Crystal record: Al5As3Sb2 (R3m)

This crystal was modelled from Ga5As3Sb2 (R3m; itself made from GaAs by substitution) by replacing Ga by Al.

How was it computed?
Structure relaxed by PBE in a DFT program. Also run on that structure: the hybrid PBEsol0. Relaxed separately: the machine-learned potential MACE-MPA-0.

Computing times, on virtual CPUs of a shared Intel Xeon (Granite Rapids) server
Method | k-points | One run
PBE | 8×8×8 | 3.7 min on 1 CPU
PBEsol0 | 4×4×4 | 7.1 min on 2 CPUs
MACE-MPA-0 | n/a | under 1 s on 1 CPU
One run is the wall time to compute the 10-atom cell from scratch, at fixed geometry with those k-points, plus any analysis of its bands, orbitals and charges, which differs between methods.

Where are the atoms?
The crystal is trigonal (R3m). Its primitive cell in extended XYZ format, in Å:
10
Lattice="2.0954 1.2098 17.1432 -2.0954 1.2098 17.1432 0 -2.4196 17.1432" pbc="T T T"
Al 0 0 0.086
Al 0 0 30.678
Al 0 0 10.285
Al 0 0 41.315
Al 0 0 20.479
As 0 0 28.193
As 0 0 7.797
As 0 0 17.994
Sb 0 0 48.832
Sb 0 0 38.633

What does the calculation predict?
Property | Method and value
Band gap (eV) | PBE gives 0.50, PBEsol0 gives 1.80
Formation energy (eV/atom) | PBE gives −0.326, MACE-MPA-0 gives −0.325
Volume per atom (Å³) | PBE gives 26.08, MACE-MPA-0 gives 25.68
Bulk modulus (GPa) | MACE-MPA-0 gives 64
Harmonic-mean electron mass (m_e) | PBE gives 0.092
Harmonic-mean hole mass (m_e) | PBE gives 0.21

In PBE the gap is direct; the valence edge is mainly Sb p; the conduction edge is mainly Al s and As s.

What is known of its stability?
At 0 K, MACE-MPA-0 finds no imaginary vibration at the zone centre.